Relaxed structures: V3Mn3Ga2N2

Biaxial strain was applied to V3Mn3Ga2N2 in the (110) plane. Positive strain is tensile. The atoms and the rest of the lattice relaxed, so that the only stress is the imposed one.

V3Mn3Ga2N2 (P-4m2), -0.5% biaxial strain in the (110) plane, spin-polarized, relaxed in PBE:
{"group": "C222", "cell": {"a": 5.456, "b": 5.508, "c": 7.688}, "sites": [["Ga", "2a", 0, 0, 0], ["Ga", "2d", 0, 0, 0.5], ["Mn", "2c", 0, 0.5, 0.5], ["Mn", "4k", 0.25, 0.25, 0.2604], ["N", "4j", 0, 0.5, 0.2541], ["V", "2b", 0, 0.5, 0], ["V", "4k", 0.25, 0.25, 0.7377]]}

V3Mn3Ga2N2 (P-4m2), -1% biaxial strain in the (110) plane, spin-polarized, relaxed in PBE:
{"group": "C222", "cell": {"a": 5.428, "b": 5.533, "c": 7.649}, "sites": [["Ga", "2a", 0, 0, 0], ["Ga", "2d", 0, 0, 0.5], ["Mn", "2c", 0, 0.5, 0.5], ["Mn", "4k", 0.25, 0.25, 0.2602], ["N", "4j", 0, 0.5, 0.254], ["V", "2b", 0, 0.5, 0], ["V", "4k", 0.25, 0.25, 0.7379]]}

V3Mn3Ga2N2 (P-4m2), -1.5% biaxial strain in the (110) plane, spin-polarized, relaxed in PBE:
{"group": "C222", "cell": {"a": 5.401, "b": 5.559, "c": 7.61}, "sites": [["Ga", "2a", 0, 0, 0], ["Ga", "2d", 0, 0, 0.5], ["Mn", "2c", 0, 0.5, 0.5], ["Mn", "4k", 0.25, 0.25, 0.2601], ["N", "4j", 0, 0.5, 0.2539], ["V", "2b", 0, 0.5, 0], ["V", "4k", 0.25, 0.25, 0.738]]}

V3Mn3Ga2N2 (P-4m2), -1.5% biaxial strain in the (110) plane, other dimensions held, spin-polarized, relaxed in PBE:
{"group": "C222", "cell": {"a": 5.401, "b": 5.483, "c": 7.61}, "sites": [["Ga", "2a", 0, 0, 0], ["Ga", "2d", 0, 0, 0.5], ["Mn", "2c", 0, 0.5, 0.5], ["Mn", "4k", 0.25, 0.25, 0.2595], ["N", "4j", 0, 0.5, 0.254], ["V", "2b", 0, 0.5, 0], ["V", "4k", 0.25, 0.25, 0.7382]]}
